Au2Ga2Se3S (Cm)

Au2Ga2Se3S was built from AuGaSe2 (I-42m) by replacing 25% of the Se by S in an ordered pattern.

Structure relaxed by r2SCAN in our DFT code. Also run on that structure: the hybrid HSE06 (our DFT code). Relaxed separately: PBEsol (our DFT code).

Computing times, on virtual CPUs of a shared AMD EPYC server
Method | k-points | One run
r2SCAN (our DFT code) | 4×4×4 | 84 s on 1 CPU
PBEsol (our DFT code) | 4×4×4 | 35 s on 1 CPU
r2SCAN+D3(BJ) (our DFT code) | 4×4×4 | 37 s on 1 CPU
TASK (GPAW) | 4×4×4 | not given
HSE06 (our DFT code) | 3×3×3 | 78 s on 1 CPU
One run is the wall time to compute the 8-atom cell from scratch, at fixed geometry with those k-points, plus any analysis of its bands, orbitals and charges, which differs between methods.

The formation energy's elemental references include the S8 molecule.

The crystal is monoclinic (Cm). Its primitive cell in extended XYZ format, in Å:
8
Lattice="-5.5808 -0.0063 0.0288 0.0063 5.5808 0.0288 2.8219 -2.8219 -6.7076" pbc="T T T"
Ga 0.006 2.752 -3.294
Ga -2.752 -0.006 -3.294
S -1.596 1.596 -1.973
Se -1.119 -1.152 -4.782
Se -3.909 3.909 -1.78
Se 1.152 1.119 -4.782
Au -2.779 2.779 -5.25
Au -0.013 0.013 -1.444

Ga has 1 S at 2.38 and 3 Se at 2.49 to 2.52 Å.

At 0 K, r2SCAN finds no imaginary vibration at the zone centre.

Property | Method and value
Band gap (eV) | r2SCAN gives 1.55, HSE06 gives 2.15, PBEsol gives 1.29
Formation energy (eV/atom) | r2SCAN gives −0.430, PBEsol gives −0.324
Volume per atom (Å³) | r2SCAN gives 26.00, PBEsol gives 25.12
Mean static permittivity | r2SCAN gives 9.5, PBEsol gives 10.7
Bulk modulus (GPa) | PBEsol gives 31
Harmonic-mean electron mass (m_e) | r2SCAN gives 0.536, PBEsol gives 0.546

In r2SCAN the gap is indirect; the valence edge is mainly Se p and Au d; the conduction edge is mainly Ga s and Se p.